Relaxed structures: InGa3P2As2

One point defect at a time was put into InGa3P2As2: P vacancy (next to 2 Ga and 2 In); As vacancy (next to 4 Ga); H interstitial. The perfect cell has 32 atoms. Its lattice was held, and the atoms relaxed.

InGa3P2As2 (Pmm2), relaxed in r2SCAN (VASP):
{"group": "Pmm2", "cell": {"a": 3.996, "b": 4.008, "c": 11.383}, "sites": [["As", "1a", 0, 0, 0.1157], ["As", "1d", 0.5, 0.5, 0.3635], ["Ga", "1b", 0, 0.5, 0.9914], ["Ga", "1c", 0.5, 0, 0.2406], ["Ga", "1c", 0.5, 0, 0.7596], ["In", "1b", 0, 0.5, 0.5089], ["P", "1a", 0, 0, 0.6448], ["P", "1d", 0.5, 0.5, 0.8754]]}

A neutral P vacancy (next to 2 Ga and 2 In) in InGa3P2As2 (Pmm2), 32-atom cell, spin-polarized, relaxed in r2SCAN (VASP):
{"group": "Fmm2", "cell": {"a": 8.016, "b": 15.985, "c": 22.766}, "sites": [["As", "4a", 0, 0, 0.1938], ["As", "4a", 0, 0, 0.6923], ["As", "8c", 0, 0.2485, 0.6913], ["As", "16e", 0.2457, 0.1184, 0.0664], ["Ga", "8b", 0.25, 0.25, 0.2543], ["Ga", "8c", 0, 0.121, 0.373], ["Ga", "8c", 0, 0.1219, 0.6268], ["Ga", "8c", 0, 0.1249, 0.1298], ["Ga", "8c", 0, 0.1371, 0.8701], ["Ga", "8d", 0.248, 0, 0.755], ["In", "8b", 0.25, 0.25, 0.0002], ["In", "8d", 0.2026, 0, 0.9836], ["P", "4a", 0, 0, 0.4326], ["P", "8c", 0, 0.2457, 0.4313], ["P", "16e", 0.2498, 0.1244, 0.3143]]}

A neutral P vacancy (next to 2 Ga and 2 In) in InGa3P2As2 (Pmm2), 32-atom cell, spin-polarized, relaxed in PBEsol (VASP):
{"group": "Fmm2", "cell": {"a": 8.002, "b": 15.958, "c": 22.687}, "sites": [["As", "4a", 0, 0, 0.1943], ["As", "4a", 0, 0, 0.6925], ["As", "8c", 0, 0.2485, 0.6911], ["As", "16e", 0.2452, 0.1167, 0.0657], ["Ga", "8b", 0.25, 0.25, 0.2546], ["Ga", "8c", 0, 0.1211, 0.3731], ["Ga", "8c", 0, 0.1215, 0.6264], ["Ga", "8c", 0, 0.1245, 0.1297], ["Ga", "8c", 0, 0.1368, 0.8711], ["Ga", "8d", 0.2479, 0, 0.7556], ["In", "8b", 0.25, 0.25, 0.0009], ["In", "8d", 0.2003, 0, 0.981], ["P", "4a", 0, 0, 0.4329], ["P", "8c", 0, 0.2455, 0.432], ["P", "16e", 0.2497, 0.1244, 0.8148]]}

A neutral As vacancy (next to 4 Ga) in InGa3P2As2 (Pmm2), 32-atom cell, spin-polarized, relaxed in r2SCAN (VASP):
{"group": "Fmm2", "cell": {"a": 8.016, "b": 15.985, "c": 22.766}, "sites": [["As", "4a", 0, 0, 0.6884], ["As", "8c", 0, 0.2375, 0.1897], ["As", "16e", 0.245, 0.1232, 0.0699], ["Ga", "8b", 0.25, 0.25, 0.2515], ["Ga", "8c", 0, 0.0946, 0.1349], ["Ga", "8c", 0, 0.1244, 0.871], ["Ga", "8c", 0, 0.1254, 0.369], ["Ga", "8c", 0, 0.1318, 0.628], ["Ga", "8d", 0.2371, 0, 0.7548], ["In", "8b", 0.25, 0.25, 0.4976], ["In", "8d", 0.2438, 0, 0.4955], ["P", "4a", 0, 0, 0.4253], ["P", "4a", 0, 0, 0.9288], ["P", "8c", 0, 0.2486, 0.4286], ["P", "16e", 0.2488, 0.1257, 0.8111]]}

A neutral As vacancy (next to 4 Ga) in InGa3P2As2 (Pmm2), 32-atom cell, spin-polarized, relaxed in PBEsol (VASP):
{"group": "Fmm2", "cell": {"a": 8.002, "b": 15.958, "c": 22.687}, "sites": [["As", "4a", 0, 0, 0.6877], ["As", "8c", 0, 0.2367, 0.1892], ["As", "16e", 0.2429, 0.1233, 0.0703], ["Ga", "8b", 0.25, 0.25, 0.2512], ["Ga", "8c", 0, 0.092, 0.1366], ["Ga", "8c", 0, 0.1239, 0.8707], ["Ga", "8c", 0, 0.1254, 0.3691], ["Ga", "8c", 0, 0.1323, 0.6273], ["Ga", "8d", 0.2381, 0, 0.755], ["In", "8b", 0.25, 0.25, 0.4975], ["In", "8d", 0.2435, 0, 0.4956], ["P", "4a", 0, 0, 0.4253], ["P", "4a", 0, 0, 0.929], ["P", "8c", 0, 0.2489, 0.4283], ["P", "16e", 0.2495, 0.1258, 0.8109]]}

A neutral H interstitial in InGa3P2As2 (Pmm2), 32-atom cell, relaxed in r2SCAN (VASP):
33
Lattice="8.0158 0 0 4.0079 -7.9926 0 -4.0079 0 -11.3832" pbc="T T T"
Ga 4.038 -7.972 -11.253
Ga 7.989 -7.932 -11.333
Ga 3.981 -4.057 -11.333
Ga 0.03 -4.017 -11.253
P 3.687 -1.998 -10.186
P 0.114 -1.998 -9.972
P 0.042 -6.002 -9.934
P 4.05 -5.987 -9.934
H 5 -1.998 -9.439
Ga 2.056 -5.995 -8.623
Ga 6.064 -5.994 -8.623
Ga 2.003 -1.998 -8.581
Ga -1.599 -1.998 -8.416
P 2.075 -7.963 -7.271
P 6.056 -7.987 -7.308
P 2.048 -4.002 -7.308
P 6.083 -4.026 -7.271
In 4.053 -3.985 -5.763
In 4.053 -0.011 -5.763
In 4.072 -7.973 -5.731
In 0.064 -4.016 -5.731
As 4.023 -5.978 -4.108
As 8.031 -6.011 -4.108
As 0.034 -1.998 -4.103
As 4.03 -1.998 -4.105
Ga 6.02 -6.016 -2.726
Ga 10.028 -5.972 -2.726
Ga 2.029 -1.998 -2.698
Ga 6.037 -1.998 -2.716
As 10.008 -7.965 -1.336
As 2.025 -3.992 -1.279
As 6 -4.024 -1.336
As 2.025 -0.005 -1.279

A neutral H interstitial in InGa3P2As2 (Pmm2), 32-atom cell, relaxed in PBEsol (VASP):
33
Lattice="8.0025 0 0 4.0012 -7.9788 0 -4.0012 0 -11.3436" pbc="T T T"
Ga 7.979 -7.911 -11.289
Ga 3.978 -4.057 -11.289
Ga 4.03 -7.954 -11.21
Ga 0.029 -4.014 -11.21
P 3.675 -1.995 -10.157
P 0.043 -5.99 -9.893
P 4.044 -5.978 -9.893
P 0.113 -1.995 -9.943
H 4.986 -1.995 -9.401
Ga 2.053 -5.983 -8.592
Ga 6.054 -5.985 -8.592
Ga 1.996 -1.995 -8.549
Ga -1.584 -1.995 -8.374
P 6.043 -7.974 -7.284
P 2.042 -3.994 -7.284
P 2.066 -7.946 -7.245
P 6.067 -4.022 -7.245
In 4.064 -7.96 -5.717
In 0.063 -4.008 -5.717
In 4.041 -3.975 -5.745
In 4.041 -0.014 -5.745
As 4.019 -5.967 -4.1
As 8.02 -6.001 -4.1
As 0.036 -1.995 -4.094
As 4.026 -1.995 -4.09
Ga 6.014 -6.006 -2.72
Ga 10.015 -5.962 -2.72
Ga 2.027 -1.995 -2.689
Ga 6.032 -1.995 -2.706
As 9.992 -7.95 -1.329
As 2.023 -3.987 -1.274
As 5.991 -4.018 -1.329
As 2.023 -0.003 -1.274
